Relaxed structures: In3Ga2Sb5

A uniaxial stress strained In3Ga2Sb5 along [100]. Positive strain is tensile. Indices refer to the conventional cell of the ordered crystal (Cm). On the cubic axes of the simpler crystal in which Ga and In aren't told apart, [100] is of the type <332>. The atoms and the rest of the lattice relaxed, so that the only stress is the imposed one.

In3Ga2Sb5 (Cm), -2.4% uniaxial strain along [100], relaxed in r2SCAN (VASP):
{"group": "Cm", "cell": {"a": 14.604, "b": 4.53, "c": 11.06, "beta": 118.47}, "sites": [["Ga", "2a", 0.2012, 0, 0.8022], ["Ga", "2a", 0.4951, 0.5, 0.9966], ["In", "2a", 0.0995, 0.5, 0.4003], ["In", "2a", 0.2934, 0.5, 0.1888], ["In", "2a", 0.4043, 0, 0.6102], ["Sb", "2a", 0.0005, 0, 0.2399], ["Sb", "2a", 0.1124, 0.5, 0.6639], ["Sb", "2a", 0.1878, 0, 0.0337], ["Sb", "2a", 0.306, 0.5, 0.451], ["Sb", "2a", 0.3999, 0, 0.8634]]}

In3Ga2Sb5 (Cm), -2.4% uniaxial strain along [100], relaxed in PBEsol (VASP):
{"group": "Cm", "cell": {"a": 14.537, "b": 4.513, "c": 11.006, "beta": 118.51}, "sites": [["Ga", "2a", 0.0051, 0, 0.0035], ["Ga", "2a", 0.2989, 0.5, 0.1981], ["In", "2a", 0.0958, 0.5, 0.3898], ["In", "2a", 0.2067, 0, 0.8113], ["In", "2a", 0.4006, 0, 0.5997], ["Sb", "2a", 0.0999, 0.5, 0.1366], ["Sb", "2a", 0.194, 0, 0.5489], ["Sb", "2a", 0.3121, 0.5, 0.9662], ["Sb", "2a", 0.3875, 0, 0.3362], ["Sb", "2a", 0.4994, 0.5, 0.7598]]}

In3Ga2Sb5 (Cm), -1.2% uniaxial strain along [100], relaxed in r2SCAN (VASP):
{"group": "Cm", "cell": {"a": 14.784, "b": 4.523, "c": 11.063, "beta": 118.94}, "sites": [["Ga", "2a", 0.2017, 0, 0.8027], ["Ga", "2a", 0.4955, 0.5, 0.9968], ["In", "2a", 0.1003, 0.5, 0.4005], ["In", "2a", 0.2941, 0.5, 0.1891], ["In", "2a", 0.4051, 0, 0.6105], ["Sb", "2a", 0.1118, 0.5, 0.6636], ["Sb", "2a", 0.1871, 0, 0.0335], ["Sb", "2a", 0.3052, 0.5, 0.4508], ["Sb", "2a", 0.3993, 0, 0.8629], ["Sb", "2a", 0.4997, 0.5, 0.2397]]}

In3Ga2Sb5 (Cm), -1.2% uniaxial strain along [100], relaxed in PBEsol (VASP):
{"group": "Cm", "cell": {"a": 14.716, "b": 4.505, "c": 11.009, "beta": 118.98}, "sites": [["Ga", "2a", 0.0046, 0, 0.0034], ["Ga", "2a", 0.2984, 0.5, 0.1976], ["In", "2a", 0.095, 0.5, 0.3895], ["In", "2a", 0.2059, 0, 0.811], ["In", "2a", 0.3998, 0, 0.5995], ["Sb", "2a", 0.0001, 0, 0.7601], ["Sb", "2a", 0.1006, 0.5, 0.137], ["Sb", "2a", 0.1948, 0, 0.5491], ["Sb", "2a", 0.3126, 0.5, 0.9663], ["Sb", "2a", 0.3882, 0, 0.3364]]}

In3Ga2Sb5 (Cm), +1.2% uniaxial strain along [100], relaxed in r2SCAN (VASP):
{"group": "Cm", "cell": {"a": 15.143, "b": 4.509, "c": 11.086, "beta": 119.86}, "sites": [["Ga", "2a", 0.0037, 0, 0.003], ["Ga", "2a", 0.2975, 0.5, 0.1963], ["In", "2a", 0.0935, 0.5, 0.389], ["In", "2a", 0.2045, 0, 0.8102], ["In", "2a", 0.3981, 0, 0.599], ["Sb", "2a", 0.0014, 0, 0.7608], ["Sb", "2a", 0.1019, 0.5, 0.1382], ["Sb", "2a", 0.1961, 0, 0.5497], ["Sb", "2a", 0.3139, 0.5, 0.9667], ["Sb", "2a", 0.3894, 0, 0.3371]]}

In3Ga2Sb5 (Cm), +1.2% uniaxial strain along [100], relaxed in PBEsol (VASP):
{"group": "Cm", "cell": {"a": 15.073, "b": 4.489, "c": 11.028, "beta": 119.93}, "sites": [["Ga", "2a", 0.0038, 0, 0.0032], ["Ga", "2a", 0.2975, 0.5, 0.1965], ["In", "2a", 0.0935, 0.5, 0.3889], ["In", "2a", 0.2044, 0, 0.8103], ["In", "2a", 0.3982, 0, 0.5989], ["Sb", "2a", 0.0014, 0, 0.7607], ["Sb", "2a", 0.1019, 0.5, 0.1381], ["Sb", "2a", 0.1962, 0, 0.5498], ["Sb", "2a", 0.3139, 0.5, 0.9667], ["Sb", "2a", 0.3894, 0, 0.337]]}

In3Ga2Sb5 (Cm), +2.4% uniaxial strain along [100], relaxed in r2SCAN (VASP):
{"group": "Cm", "cell": {"a": 15.322, "b": 4.503, "c": 11.102, "beta": 120.34}, "sites": [["Ga", "2a", 0.0035, 0, 0.0028], ["Ga", "2a", 0.2972, 0.5, 0.1959], ["In", "2a", 0.0929, 0.5, 0.3887], ["In", "2a", 0.2038, 0, 0.8099], ["In", "2a", 0.3974, 0, 0.5987], ["Sb", "2a", 0.0019, 0, 0.761], ["Sb", "2a", 0.1024, 0.5, 0.1387], ["Sb", "2a", 0.1967, 0, 0.55], ["Sb", "2a", 0.3143, 0.5, 0.9668], ["Sb", "2a", 0.3899, 0, 0.3374]]}

In3Ga2Sb5 (Cm), +2.4% uniaxial strain along [100], relaxed in PBEsol (VASP):
{"group": "Cm", "cell": {"a": 15.252, "b": 4.484, "c": 11.042, "beta": 120.44}, "sites": [["Ga", "2a", 0.2029, 0, 0.804], ["Ga", "2a", 0.4965, 0.5, 0.997], ["In", "2a", 0.1026, 0.5, 0.4014], ["In", "2a", 0.2962, 0.5, 0.19], ["In", "2a", 0.4072, 0, 0.6114], ["Sb", "2a", 0.11, 0.5, 0.6627], ["Sb", "2a", 0.1856, 0, 0.0332], ["Sb", "2a", 0.3033, 0.5, 0.45], ["Sb", "2a", 0.3976, 0, 0.8613], ["Sb", "2a", 0.498, 0.5, 0.2391]]}

In3Ga2Sb5 (Cm), +2.4% uniaxial strain along [100], other dimensions held, relaxed in r2SCAN (VASP):
{"group": "Cm", "cell": {"a": 15.322, "b": 4.514, "c": 11.135, "beta": 119.93}, "sites": [["Ga", "2a", 0.0035, 0, 0.0028], ["Ga", "2a", 0.2973, 0.5, 0.196], ["In", "2a", 0.0932, 0.5, 0.3891], ["In", "2a", 0.204, 0, 0.8099], ["In", "2a", 0.3977, 0, 0.5989], ["Sb", "2a", 0.0018, 0, 0.7609], ["Sb", "2a", 0.1022, 0.5, 0.1386], ["Sb", "2a", 0.1966, 0, 0.5499], ["Sb", "2a", 0.314, 0.5, 0.9665], ["Sb", "2a", 0.3898, 0, 0.3373]]}

In3Ga2Sb5 (Cm), +2.4% uniaxial strain along [100], other dimensions held, relaxed in PBEsol (VASP):
{"group": "Cm", "cell": {"a": 15.252, "b": 4.496, "c": 11.086, "beta": 120.05}, "sites": [["Ga", "2a", 0.0035, 0, 0.0029], ["Ga", "2a", 0.2972, 0.5, 0.1961], ["In", "2a", 0.0931, 0.5, 0.3889], ["In", "2a", 0.204, 0, 0.8099], ["In", "2a", 0.3977, 0, 0.5988], ["Sb", "2a", 0.0018, 0, 0.7608], ["Sb", "2a", 0.1022, 0.5, 0.1386], ["Sb", "2a", 0.1967, 0, 0.5499], ["Sb", "2a", 0.314, 0.5, 0.9666], ["Sb", "2a", 0.3899, 0, 0.3374]]}
